Relaxed structures: Mg2NbIr

One point defect at a time was put into Mg2NbIr: Mg-on-Nb antisite; Ir vacancy. The perfect cell has 64 atoms. Its lattice was held, and the atoms relaxed.

Mg2NbIr (F-43m), relaxed in PBEsol:
{"group": "F-43m", "cell": {"a": 6.37}, "sites": [["Ir", "4d", 0.25, 0.25, 0.75], ["Mg", "4a", 0, 0, 0], ["Mg", "4c", 0.25, 0.25, 0.25], ["Nb", "4b", 0, 0, 0.5]]}

Mg2NbIr (F-43m), relaxed in r2SCAN+rVV10:
{"group": "F-43m", "cell": {"a": 6.382}, "sites": [["Ir", "4d", 0.25, 0.25, 0.75], ["Mg", "4a", 0, 0, 0], ["Mg", "4c", 0.25, 0.25, 0.25], ["Nb", "4b", 0, 0, 0.5]]}

A neutral Mg-on-Nb antisite in Mg2NbIr (F-43m), 64-atom cell, relaxed in r2SCAN:
{"group": "I-43m", "cell": {"a": 12.795}, "sites": [["Ir", "8c", 0.1327, 0.1327, 0.1327], ["Ir", "24g", 0.1238, 0.1238, 0.6253], ["Mg", "2a", 0, 0, 0], ["Mg", "8c", 0.1219, 0.1219, 0.8781], ["Mg", "8c", 0.2468, 0.2468, 0.7532], ["Mg", "12d", 0, 0.25, 0.5], ["Mg", "12e", 0, 0, 0.2494], ["Mg", "24g", 0.125, 0.3744, 0.6256], ["Nb", "6b", 0, 0, 0.5], ["Nb", "24g", 0.0011, 0.2497, 0.2497]]}

A neutral Mg-on-Nb antisite in Mg2NbIr (F-43m), 64-atom cell, relaxed in PBEsol:
{"group": "I-43m", "cell": {"a": 12.739}, "sites": [["Ir", "8c", 0.1329, 0.1329, 0.1329], ["Ir", "24g", 0.1239, 0.1239, 0.6251], ["Mg", "2a", 0, 0, 0], ["Mg", "8c", 0.1222, 0.1222, 0.8778], ["Mg", "8c", 0.2466, 0.2466, 0.7534], ["Mg", "12d", 0, 0.25, 0.5], ["Mg", "12e", 0, 0, 0.2497], ["Mg", "24g", 0.125, 0.3743, 0.6257], ["Nb", "6b", 0, 0, 0.5], ["Nb", "24g", 0.001, 0.2497, 0.2497]]}

A neutral Mg-on-Nb antisite in Mg2NbIr (F-43m), 64-atom cell, relaxed in r2SCAN+rVV10:
{"group": "I-43m", "cell": {"a": 12.763}, "sites": [["Ir", "8c", 0.1326, 0.1326, 0.1326], ["Ir", "24g", 0.1238, 0.1238, 0.6253], ["Mg", "2a", 0, 0, 0], ["Mg", "8c", 0.1218, 0.1218, 0.8782], ["Mg", "8c", 0.2468, 0.2468, 0.7532], ["Mg", "12d", 0, 0.25, 0.5], ["Mg", "12e", 0, 0, 0.2494], ["Mg", "24g", 0.125, 0.3744, 0.6256], ["Nb", "6b", 0, 0, 0.5], ["Nb", "24g", 0.001, 0.2498, 0.2498]]}

A neutral Ir vacancy in Mg2NbIr (F-43m), 64-atom cell, relaxed in r2SCAN:
{"group": "I-43m", "cell": {"a": 12.795}, "sites": [["Ir", "6b", 0, 0, 0.5], ["Ir", "24g", 0.0003, 0.2508, 0.2508], ["Mg", "8c", 0.1183, 0.1183, 0.1183], ["Mg", "8c", 0.2463, 0.2463, 0.2463], ["Mg", "12d", 0, 0.25, 0.5], ["Mg", "12e", 0, 0, 0.2544], ["Mg", "24g", 0.1252, 0.3743, 0.3743], ["Nb", "8c", 0.1273, 0.1273, 0.8727], ["Nb", "24g", 0.1239, 0.3748, 0.6252]]}

A neutral Ir vacancy in Mg2NbIr (F-43m), 64-atom cell, relaxed in PBEsol:
{"group": "I-43m", "cell": {"a": 12.739}, "sites": [["Ir", "6b", 0, 0, 0.5], ["Ir", "24g", 0.0002, 0.2504, 0.2504], ["Mg", "8c", 0.1168, 0.1168, 0.1168], ["Mg", "8c", 0.2445, 0.2445, 0.2445], ["Mg", "12d", 0, 0.25, 0.5], ["Mg", "12e", 0, 0, 0.2544], ["Mg", "24g", 0.1252, 0.374, 0.374], ["Nb", "8c", 0.1294, 0.1294, 0.8706], ["Nb", "24g", 0.1236, 0.375, 0.625]]}

A neutral Ir vacancy in Mg2NbIr (F-43m), 64-atom cell, relaxed in r2SCAN+rVV10:
{"group": "I-43m", "cell": {"a": 12.763}, "sites": [["Ir", "6b", 0, 0, 0.5], ["Ir", "24g", 0.0003, 0.2508, 0.2508], ["Mg", "8c", 0.1184, 0.1184, 0.1184], ["Mg", "8c", 0.2465, 0.2465, 0.2465], ["Mg", "12d", 0, 0.25, 0.5], ["Mg", "12e", 0, 0, 0.2545], ["Mg", "24g", 0.1252, 0.3743, 0.3743], ["Nb", "8c", 0.127, 0.127, 0.873], ["Nb", "24g", 0.1239, 0.3747, 0.6253]]}
